Hexagonal Sr2AuCuP2 from first principles

This crystal was modelled from Sr2NiCuP2 (P-6m2) by replacing Ni by Au.

We optimised the atoms and lattice with plane-wave r2SCAN in our DFT code, keeping the symmetry. For comparison we relaxed it with PBEsol (our DFT code), the machine-learned potential PET-OMat-S and MS0 (VASP).

Computing times, on virtual CPUs of a shared AMD EPYC server
Method | k-points | One run
r2SCAN (our DFT code) | 11×11×5 | 54 s on 1 CPU
r2SCAN (VASP) | 11×11×5 | not given
PBEsol (our DFT code) | 11×11×5 | 31 s on 1 CPU
LAK (VASP) | 11×11×5 | not given
MS0 (VASP) | 11×11×5 | not given
HISS (our DFT code) | 9×9×4 | 55 s on 4 CPUs
HSE06 (our DFT code) | 9×9×4 | 51 s on 4 CPUs
PET-OMat-S | n/a | under 1 s on 1 CPU
One run is the wall time to compute the 6-atom cell from scratch, at fixed geometry with those k-points, plus any analysis of its bands, orbitals and charges, which differs between methods.

The formation energy's elemental references include orthorhombic P. MS0 is the first meta-GGA “made simple”. The density of states is a broadened average over interpolated bands, and can be 20% or more from the value at the Fermi level itself.

data_Sr2AuCuP2
_symmetry_space_group_name_H-M 'P-6m2'
_symmetry_Int_Tables_number 187
_cell_length_a 4.235
_cell_length_b 4.235
_cell_length_c 8.511
_cell_angle_alpha 90
_cell_angle_beta 90
_cell_angle_gamma 120
loop_
_atom_site_label
_atom_site_fract_x
_atom_site_fract_y
_atom_site_fract_z
P1 0.3333 0.6667 0.5
P2 0.6667 0.3333 0
Au1 0.3333 0.6667 0
Cu1 0.6667 0.3333 0.5
Sr1 0 0 0.2542

Property | Method and value
Formation energy (eV/atom) | r2SCAN gives −0.987, PBEsol gives −0.886, PET-OMat-S gives −0.858, MS0 gives −0.885
Volume per atom (Å³) | r2SCAN gives 22.03, PBEsol gives 21.39, PET-OMat-S gives 22.44, MS0 gives 22.14
Bulk modulus (GPa) | r2SCAN gives 71, PBEsol gives 73, PET-OMat-S gives 63
Density of states at E_F (states/eV per atom) | r2SCAN gives 0.13, PBEsol gives 0.19, MS0 gives 0.15
Shear modulus (GPa) | r2SCAN gives 42, PBEsol gives 43, PET-OMat-S gives 36
Debye temperature from elasticity (K) | r2SCAN gives 306, PBEsol gives 308, PET-OMat-S gives 284

It has no band gap in r2SCAN.

At 0 K, PBEsol finds no imaginary vibration at the zone centre.